Relaxed structures: Nb8C3N5

In Nb8C3N5, one C atom in 6 (site 2 of 3) was replaced by B or Cl. All runs used one cell of 32 atoms, in which the atoms and the lattice relaxed.

Nb8C3N5 (Amm2), relaxed in r2SCAN:
{"group": "Amm2", "cell": {"a": 2.992, "b": 11.45, "c": 10.359}, "sites": [["C", "2a", 0, 0, 0.8334], ["C", "2b", 0.5, 0, 0.0853], ["C", "2b", 0.5, 0, 0.5816], ["N", "2a", 0, 0, 0.3332], ["N", "4d", 0, 0.2484, 0.3343], ["N", "4e", 0.5, 0.2498, 0.5824], ["Nb", "4d", 0, 0.1237, 0.6656], ["Nb", "4d", 0, 0.1243, 0.1673], ["Nb", "4e", 0.5, 0.1237, 0.9173], ["Nb", "4e", 0.5, 0.1247, 0.4163]]}

Nb8C3N5 (Amm2), relaxed in r2SCAN+D3(BJ)-ATM:
{"group": "Amm2", "cell": {"a": 2.985, "b": 11.429, "c": 10.333}, "sites": [["C", "2a", 0, 0, 0.8334], ["C", "2b", 0.5, 0, 0.0853], ["C", "2b", 0.5, 0, 0.5817], ["N", "2a", 0, 0, 0.3332], ["N", "4d", 0, 0.2485, 0.3343], ["N", "4e", 0.5, 0.2498, 0.5824], ["Nb", "4d", 0, 0.1237, 0.6657], ["Nb", "4d", 0, 0.1244, 0.1673], ["Nb", "4e", 0.5, 0.1237, 0.9173], ["Nb", "4e", 0.5, 0.1247, 0.4163]]}

Nb8C3N5 (Amm2), relaxed in HSE06:
{"group": "Amm2", "cell": {"a": 2.975, "b": 11.375, "c": 10.293}, "sites": [["C", "2a", 0, 0, 0.8334], ["C", "2b", 0.5, 0, 0.0855], ["C", "2b", 0.5, 0, 0.5816], ["N", "2a", 0, 0, 0.3332], ["N", "4d", 0, 0.2487, 0.3344], ["N", "4e", 0.5, 0.2499, 0.5824], ["Nb", "4d", 0, 0.1237, 0.6653], ["Nb", "4d", 0, 0.1244, 0.1675], ["Nb", "4e", 0.5, 0.1235, 0.9175], ["Nb", "4e", 0.5, 0.1248, 0.4161]]}

B substituting for C (site 2 of 3) in Nb8C3N5 (Amm2), 1 in 6, relaxed in r2SCAN:
{"group": "Imm2", "cell": {"a": 6.0, "b": 11.464, "c": 10.387}, "sites": [["B", "2b", 0, 0.5, 0.3323], ["C", "2a", 0, 0, 0.3349], ["C", "2a", 0, 0, 0.8323], ["C", "2b", 0, 0.5, 0.8349], ["C", "4c", 0.249, 0, 0.0842], ["N", "4c", 0.2495, 0, 0.5821], ["N", "4d", 0, 0.2491, 0.3324], ["N", "4d", 0, 0.2508, 0.8314], ["N", "8e", 0.2487, 0.2482, 0.5848], ["Nb", "4d", 0, 0.1237, 0.1682], ["Nb", "4d", 0, 0.1246, 0.6665], ["Nb", "4d", 0, 0.3751, 0.1644], ["Nb", "4d", 0, 0.3764, 0.6672], ["Nb", "8e", 0.2477, 0.1243, 0.9166], ["Nb", "8e", 0.2494, 0.1243, 0.4168]]}

B substituting for C (site 2 of 3) in Nb8C3N5 (Amm2), 1 in 6, relaxed in PBEsol:
{"group": "Imm2", "cell": {"a": 5.955, "b": 11.403, "c": 10.31}, "sites": [["B", "2b", 0, 0.5, 0.3324], ["C", "2a", 0, 0, 0.3347], ["C", "2a", 0, 0, 0.8324], ["C", "2b", 0, 0.5, 0.8348], ["C", "4c", 0.249, 0, 0.084], ["N", "4c", 0.2495, 0, 0.5823], ["N", "4d", 0, 0.2493, 0.3323], ["N", "4d", 0, 0.2508, 0.8315], ["N", "8e", 0.2488, 0.2483, 0.5847], ["Nb", "4d", 0, 0.1242, 0.168], ["Nb", "4d", 0, 0.1247, 0.6666], ["Nb", "4d", 0, 0.3748, 0.1644], ["Nb", "4d", 0, 0.376, 0.667], ["Nb", "8e", 0.2477, 0.1249, 0.9169], ["Nb", "8e", 0.2495, 0.1245, 0.4168]]}

B substituting for C (site 2 of 3) in Nb8C3N5 (Amm2), 1 in 6, relaxed in r2SCAN+D3(BJ)-ATM:
{"group": "Imm2", "cell": {"a": 5.986, "b": 11.441, "c": 10.362}, "sites": [["B", "2b", 0, 0.5, 0.1678], ["C", "2a", 0, 0, 0.1651], ["C", "2a", 0, 0, 0.6677], ["C", "2b", 0, 0.5, 0.6651], ["C", "4c", 0.249, 0, 0.4158], ["N", "4c", 0.2495, 0, 0.9179], ["N", "4d", 0, 0.2491, 0.1676], ["N", "4d", 0, 0.2508, 0.6685], ["N", "8e", 0.2487, 0.2482, 0.9153], ["Nb", "4d", 0, 0.1238, 0.3318], ["Nb", "4d", 0, 0.1246, 0.8335], ["Nb", "4d", 0, 0.3751, 0.3356], ["Nb", "4d", 0, 0.3764, 0.8328], ["Nb", "8e", 0.2478, 0.1242, 0.5834], ["Nb", "8e", 0.2495, 0.1243, 0.0832]]}

B substituting for C (site 2 of 3) in Nb8C3N5 (Amm2), 1 in 6, relaxed in HSE06:
{"group": "Imm2", "cell": {"a": 5.966, "b": 11.389, "c": 10.323}, "sites": [["B", "2b", 0, 0.5, 0.1675], ["C", "2a", 0, 0, 0.1651], ["C", "2a", 0, 0, 0.6676], ["C", "2b", 0, 0.5, 0.6652], ["C", "4c", 0.2489, 0, 0.4158], ["N", "4c", 0.2494, 0, 0.9179], ["N", "4d", 0, 0.2491, 0.1677], ["N", "4d", 0, 0.2508, 0.6686], ["N", "8e", 0.2487, 0.2484, 0.9152], ["Nb", "4d", 0, 0.1237, 0.3316], ["Nb", "4d", 0, 0.1247, 0.8336], ["Nb", "4d", 0, 0.3752, 0.3358], ["Nb", "4d", 0, 0.3765, 0.8326], ["Nb", "8e", 0.2474, 0.1241, 0.5837], ["Nb", "8e", 0.2494, 0.1243, 0.083]]}

Cl substituting for C (site 2 of 3) in Nb8C3N5 (Amm2), 1 in 6, relaxed in r2SCAN:
{"group": "Imm2", "cell": {"a": 6.012, "b": 11.603, "c": 10.406}, "sites": [["C", "2a", 0, 0, 0.1647], ["C", "2a", 0, 0, 0.6665], ["C", "2b", 0, 0.5, 0.6667], ["C", "4c", 0.2497, 0.5, 0.9177], ["Cl", "2b", 0, 0.5, 0.1664], ["N", "4c", 0.2492, 0.5, 0.4167], ["N", "4d", 0, 0.2491, 0.1673], ["N", "4d", 0, 0.2516, 0.6677], ["N", "8e", 0.2498, 0.2479, 0.9159], ["Nb", "4d", 0, 0.1229, 0.3316], ["Nb", "4d", 0, 0.1244, 0.8331], ["Nb", "4d", 0, 0.3696, 0.3425], ["Nb", "4d", 0, 0.377, 0.8336], ["Nb", "8e", 0.2372, 0.1305, 0.5792], ["Nb", "8e", 0.2486, 0.1228, 0.0838]]}

Cl substituting for C (site 2 of 3) in Nb8C3N5 (Amm2), 1 in 6, relaxed in PBEsol:
{"group": "Imm2", "cell": {"a": 5.969, "b": 11.526, "c": 10.329}, "sites": [["C", "2a", 0, 0, 0.1651], ["C", "2a", 0, 0, 0.6663], ["C", "2b", 0, 0.5, 0.667], ["C", "4c", 0.25, 0.5, 0.9178], ["Cl", "2b", 0, 0.5, 0.1659], ["N", "4c", 0.2494, 0.5, 0.4167], ["N", "4d", 0, 0.2495, 0.1672], ["N", "4d", 0, 0.2519, 0.6679], ["N", "8e", 0.2495, 0.2481, 0.9157], ["Nb", "4d", 0, 0.1234, 0.3317], ["Nb", "4d", 0, 0.1246, 0.833], ["Nb", "4d", 0, 0.37, 0.342], ["Nb", "4d", 0, 0.3765, 0.8338], ["Nb", "8e", 0.238, 0.1305, 0.5794], ["Nb", "8e", 0.2488, 0.1231, 0.0838]]}

Cl substituting for C (site 2 of 3) in Nb8C3N5 (Amm2), 1 in 6, relaxed in r2SCAN+D3(BJ)-ATM:
{"group": "Imm2", "cell": {"a": 5.997, "b": 11.58, "c": 10.38}, "sites": [["C", "2a", 0, 0, 0.1647], ["C", "2a", 0, 0, 0.6665], ["C", "2b", 0, 0.5, 0.6667], ["C", "4c", 0.2497, 0.5, 0.9178], ["Cl", "2b", 0, 0.5, 0.1664], ["N", "4c", 0.2493, 0.5, 0.4167], ["N", "4d", 0, 0.2492, 0.1672], ["N", "4d", 0, 0.2517, 0.6677], ["N", "8e", 0.2497, 0.248, 0.9158], ["Nb", "4d", 0, 0.1229, 0.3316], ["Nb", "4d", 0, 0.1244, 0.8331], ["Nb", "4d", 0, 0.3696, 0.3424], ["Nb", "4d", 0, 0.3769, 0.8336], ["Nb", "8e", 0.2374, 0.1305, 0.5793], ["Nb", "8e", 0.2486, 0.1228, 0.0837]]}

Cl substituting for C (site 2 of 3) in Nb8C3N5 (Amm2), 1 in 6, relaxed in HSE06:
{"group": "Imm2", "cell": {"a": 5.969, "b": 11.532, "c": 10.346}, "sites": [["C", "2a", 0, 0, 0.1645], ["C", "2a", 0, 0, 0.6667], ["C", "2b", 0, 0.5, 0.6667], ["C", "4c", 0.2495, 0.5, 0.9182], ["Cl", "2b", 0, 0.5, 0.1662], ["N", "4c", 0.2492, 0.5, 0.4166], ["N", "4d", 0, 0.2489, 0.1671], ["N", "4d", 0, 0.2517, 0.6678], ["N", "8e", 0.2497, 0.2481, 0.9159], ["Nb", "4d", 0, 0.1228, 0.3318], ["Nb", "4d", 0, 0.1245, 0.8331], ["Nb", "4d", 0, 0.3697, 0.3421], ["Nb", "4d", 0, 0.377, 0.8337], ["Nb", "8e", 0.2374, 0.1305, 0.5794], ["Nb", "8e", 0.2487, 0.1228, 0.0834]]}
